Orthorhombic TiMoSi from first principles

The starting structure is that of Ta2Si (I4/mcm), with Ta replaced by equal parts of Ti and Mo in one ordered arrangement.

How was it computed?
r2SCAN: meta-GGA DFT (our DFT code), gave the structure
PBE: plane-wave DFT (our DFT code), relaxed for itself
PET-MAD-S 1.6: machine-learned potential, relaxed for itself
PBE+rVV10L: plane-wave DFT (VASP), at the r2SCAN geometry

Computing times, on virtual CPUs of a shared Intel Xeon (Granite Rapids) server
Method | k-points | One run
r2SCAN (our DFT code) | 9×9×9 | 2.2 min on 2 CPUs
r2SCAN (VASP) | 9×9×9 | not given
PBE (our DFT code) | 9×9×9 | 2.1 min on 1 CPU
PBE+rVV10L (VASP) | 9×9×9 | not given
r2SCAN+rVV10 (our DFT code) | 9×9×9 | 2 min on 1 CPU
PET-MAD-S 1.6 | n/a | under 1 s on 1 CPU
One run is the wall time to compute the 6-atom cell from scratch, at fixed geometry with those k-points, plus any analysis of its bands, orbitals and charges, which differs between methods.

The density of states is a broadened average over interpolated bands, and can be 20% or more from the value at the Fermi level itself. The k-mesh alone can make changes of about 3% in the density of states, so its trend here is hardly resolved.

Where are the atoms?
data_TiMoSi
_symmetry_space_group_name_H-M 'Ima2'
_symmetry_Int_Tables_number 46
_cell_length_a 4.949
_cell_length_b 6.018
_cell_length_c 5.958
_cell_angle_alpha 90
_cell_angle_beta 90
_cell_angle_gamma 90
loop_
_atom_site_label
_atom_site_fract_x
_atom_site_fract_y
_atom_site_fract_z
Si1 0 0 0.2543
Ti1 0.25 0.3439 0.4061
Mo1 0.25 0.6698 0.0896

What is known of its stability?
At 0 K, PBE finds no imaginary vibration at the zone centre.

What does the calculation predict?
Formation energy (eV/atom): r2SCAN gives −0.581, PBE gives −0.556, PET-MAD-S 1.6 gives −0.599
Bulk modulus (GPa): PBE gives 188, PET-MAD-S 1.6 gives 168
Density of states within 0.4 eV of E_F (states/eV per atom): r2SCAN gives 0.70, PBE gives 0.78, PBE+rVV10L gives 0.77
Shear modulus (GPa): PBE gives 105, PET-MAD-S 1.6 gives 114